Relaxed structures: ZrSSe

Biaxial strain was applied to a sheet of ZrSSe in its plane. Positive strain is tensile. Only the atoms relaxed in the strained cells.

A sheet of ZrSSe, relaxed in WC (Quantum ESPRESSO):
3
Lattice="-1.8458 3.197 0 -1.8458 -3.197 0 0 0 16.1229" pbc="T T F"
Se -1.846 1.066 6.535
Zr -1.846 -1.066 8.169
S 0 0 9.56

A sheet of ZrSSe, relaxed in optB88-vdW (CP2K):
3
Lattice="-1.8651 3.2305 0 -1.8651 -3.2305 0 0 0 16.1229" pbc="T T F"
Se -1.865 1.077 6.526
Zr -1.865 -1.077 8.173
S 0 0 9.565

A sheet of ZrSSe, -1.5% biaxial strain in its plane, relaxed in r2SCAN (VASP):
3
Lattice="-1.847 3.1991 0 -1.847 -3.1991 0 0 0 16.1229" pbc="T T F"
Se -1.847 1.066 6.527
Zr -1.847 -1.066 8.165
S 0 0 9.572

A sheet of ZrSSe, -1.5% biaxial strain in its plane, relaxed in PBEsol (GPAW):
3
Lattice="-1.8128 3.1399 0 -1.8128 -3.1399 0 0 0 16.1229" pbc="T T F"
Se -1.813 1.047 6.51
Zr -1.813 -1.047 8.168
S 0 0 9.586

A sheet of ZrSSe, -1.5% biaxial strain in its plane, relaxed in WC (Quantum ESPRESSO):
3
Lattice="-1.8181 3.149 0 -1.8181 -3.149 0 0 0 16.1229" pbc="T T F"
Se -1.818 1.05 6.51
Zr -1.818 -1.05 8.168
S 0 0 9.586

A sheet of ZrSSe, -1.5% biaxial strain in its plane, relaxed in optB88-vdW (CP2K):
3
Lattice="-1.8373 3.1822 0 -1.8373 -3.1822 0 0 0 16.1229" pbc="T T F"
Se -1.837 1.061 6.502
Zr -1.837 -1.061 8.172
S 0 0 9.59

A sheet of ZrSSe, +1.5% biaxial strain in its plane, relaxed in r2SCAN (VASP):
3
Lattice="-1.9033 3.2966 0 -1.9033 -3.2966 0 0 0 16.1229" pbc="T T F"
Se -1.903 1.099 6.577
Zr -1.903 -1.099 8.168
S 0 0 9.519

A sheet of ZrSSe, +1.5% biaxial strain in its plane, relaxed in PBEsol (GPAW):
3
Lattice="-1.8681 3.2356 0 -1.8681 -3.2356 0 0 0 16.1229" pbc="T T F"
Se -1.868 1.079 6.56
Zr -1.868 -1.079 8.171
S 0 0 9.533

A sheet of ZrSSe, +1.5% biaxial strain in its plane, relaxed in WC (Quantum ESPRESSO):
3
Lattice="-1.8735 3.2449 0 -1.8735 -3.2449 0 0 0 16.1229" pbc="T T F"
Se -1.873 1.082 6.56
Zr -1.873 -1.082 8.171
S 0 0 9.533

A sheet of ZrSSe, +1.5% biaxial strain in its plane, relaxed in optB88-vdW (CP2K):
3
Lattice="-1.8932 3.2792 0 -1.8932 -3.2792 0 0 0 16.1229" pbc="T T F"
Se -1.893 1.093 6.55
Zr -1.893 -1.093 8.175
S 0 0 9.538

A sheet of ZrSSe, +3% biaxial strain in its plane, relaxed in r2SCAN (VASP):
3
Lattice="-1.9314 3.3453 0 -1.9314 -3.3453 0 0 0 16.1229" pbc="T T F"
Se -1.931 1.115 6.603
Zr -1.931 -1.115 8.169
S 0 0 9.492

A sheet of ZrSSe, +3% biaxial strain in its plane, relaxed in WC (Quantum ESPRESSO):
3
Lattice="-1.9011 3.2929 0 -1.9011 -3.2929 0 0 0 16.1229" pbc="T T F"
Se -1.901 1.098 6.586
Zr -1.901 -1.098 8.173
S 0 0 9.505

A sheet of ZrSSe, +3% biaxial strain in its plane, relaxed in optB88-vdW (CP2K):
3
Lattice="-1.9212 3.3276 0 -1.9212 -3.3276 0 0 0 16.1229" pbc="T T F"
Se -1.921 1.109 6.575
Zr -1.921 -1.109 8.177
S 0 0 9.512
